Crystal record: VP2S6 (R3)

The starting structure is a calculated one from the Alexandria database (agm005748473).

Method
We optimised the atoms and lattice with plane-wave r2SCAN+D3(BJ) in VASP, keeping the symmetry. We then ran PBEsol+SOC (VASP) and SOGGA11 (VASP) on the result. For comparison we relaxed it with rev-vdW-DF2 (VASP).

Computing times, on virtual CPUs of a shared Intel Xeon server
Method | k-points | One run
r2SCAN+D3(BJ) (VASP) | 6×6×6 | not given
r2SCAN+D3(BJ) (GPAW) | 6×6×6 | 13 min on 8 CPUs
rev-vdW-DF2 (VASP) | 6×6×6 | not given
SOGGA11 (VASP) | 6×6×6 | not given
PBEsol+SOC (VASP) | 6×6×6 | not given
r2SCAN+rVV10 (VASP) | 6×6×6 | not given
PBEsol+DMFT (w2dynamics) | 8×8×8 | not given
One run is the wall time to compute the 9-atom cell from scratch, at fixed geometry with those k-points, plus any analysis of its bands, orbitals and charges, which differs between methods. DMFT's k-points and times are for primitive cells, which can have fewer atoms, and one run covers its bands and all the iterations of its loop.

r2SCAN+D3(BJ) tends to overstate a metal's moments. The formation energy's elemental references include orthorhombic P and the S8 molecule. SOGGA11 is a GGA of the Minnesota family, which keeps the gradient expansion to second order and was otherwise fitted to molecules. The density of states is a broadened average over interpolated bands, and can be 20% or more from the value at the Fermi level itself. The spins were started parallel, and another order may lie lower.

Structure
The crystal is trigonal (R3). Its primitive cell in POSCAR format:
VP2S6
1.0
-2.9431 5.0976 0
2.9431 5.0976 0
-2.9431 -1.6992 -6.2526
P S V
2 6 1
Direct
0.7241 0.5519 0.8278
0.6095 0.7811 0.1716
0.9028 0.86 0.2491
0.2371 0.1519 0.2491
0.6109 0.4862 0.2491
0.7777 0.8199 0.751
0.4024 0.5287 0.751
0.0688 0.1535 0.751
0 0 0

Properties
Property | r2SCAN+D3(BJ) | rev-vdW-DF2 | PBEsol+SOC | SOGGA11
Formation energy (eV/atom) | −0.560 | −0.481 | n/a | n/a
Spin moment per atom (μB) | 0.11 | 0.11 | 0.11 | 0.11
Volume per atom (Å³) | 20.85 | 20.70 | n/a | n/a
Density of states at E_F (states/eV per atom) | 0.33 | 0.54 | 0.56 | 0.63

It has no band gap in r2SCAN+D3(BJ), and the states at the Fermi level are mainly V d and S p. The hybrid HSE06+D3(BJ) in the program VASP has no result, as it failed a test of convergence. Dynamical mean-field theory (PBEsol+DMFT in w2dynamics; U = 5.8 eV and J = 0.64 eV on V d; a static U of 2 eV on P p and 3 eV on S p) describes the paramagnet at 600 K. Such results depend on U and J, and some true Mott insulators stay metals. The paramagnet is a metal whose quasiparticles are damped, so its mass enhancement is rough. It has a mass enhancement of 2.1 and unscreened d moments of up to 1.2 μB.